Relaxed structures: InGaSSe

A second layer was laid on a sheet of InGaSSe, in different stackings. The atoms and the in-plane lattice relaxed, and the threefold axis kept the layers from sliding.

A sheet of InGaSSe, relaxed in PBE+D3(BJ) (GPAW):
4
Lattice="3.799 0 0 -1.8995 3.29 0 0 0 18.0259" pbc="T T F"
Se 1.899 1.097 6.49
In 0 2.193 7.904
Ga 0 2.193 10.523
S 1.899 1.097 11.541

A sheet of InGaSSe, two layers, parallel, Se over Ga, relaxed in PBE+D3(BJ) (GPAW):
8
Lattice="3.8013 0 0 -1.9007 3.292 0 0 0 26.0377" pbc="T T F"
Se 0 0 6.451
In 1.901 1.097 7.863
Ga 1.901 1.097 10.48
S 0 0 11.493
Se 1.901 1.097 14.539
In 0 2.195 15.946
Ga 0 2.195 18.565
S 1.901 1.097 19.581

A sheet of InGaSSe, two layers, parallel, Se over a hollow, relaxed in PBE+D3(BJ) (GPAW):
8
Lattice="3.8007 0 0 -1.9004 3.2915 0 0 0 26.0377" pbc="T T F"
Se 0 0 6.48
In 1.9 1.097 7.892
Ga 1.9 1.097 10.509
S 0 0 11.522
Se 0 2.194 14.51
In 0 0 15.918
Ga 0 0 18.536
S 0 2.194 19.553

A sheet of InGaSSe, two layers, turned 180°, Se over Ga, relaxed in PBE+D3(BJ) (GPAW):
8
Lattice="3.7998 0 0 -1.8999 3.2907 0 0 0 26.0377" pbc="T T F"
Se 0 0 6.437
In 1.9 1.097 7.85
Ga 1.9 1.097 10.468
S 0 0 11.482
Se 1.9 1.097 14.551
In 0 0 15.959
Ga 0 0 18.578
S 1.9 1.097 19.595

A sheet of InGaSSe, two layers, turned 180°, Se over a hollow, relaxed in PBE+D3(BJ) (GPAW):
8
Lattice="3.8026 0 0 -1.9013 3.2931 0 0 0 26.0377" pbc="T T F"
Se 0 0 6.49
In 1.901 1.098 7.902
Ga 1.901 1.098 10.518
S 0 0 11.53
Se 0 2.195 14.502
In 1.901 1.098 15.908
Ga 1.901 1.098 18.526
S 0 2.195 19.542
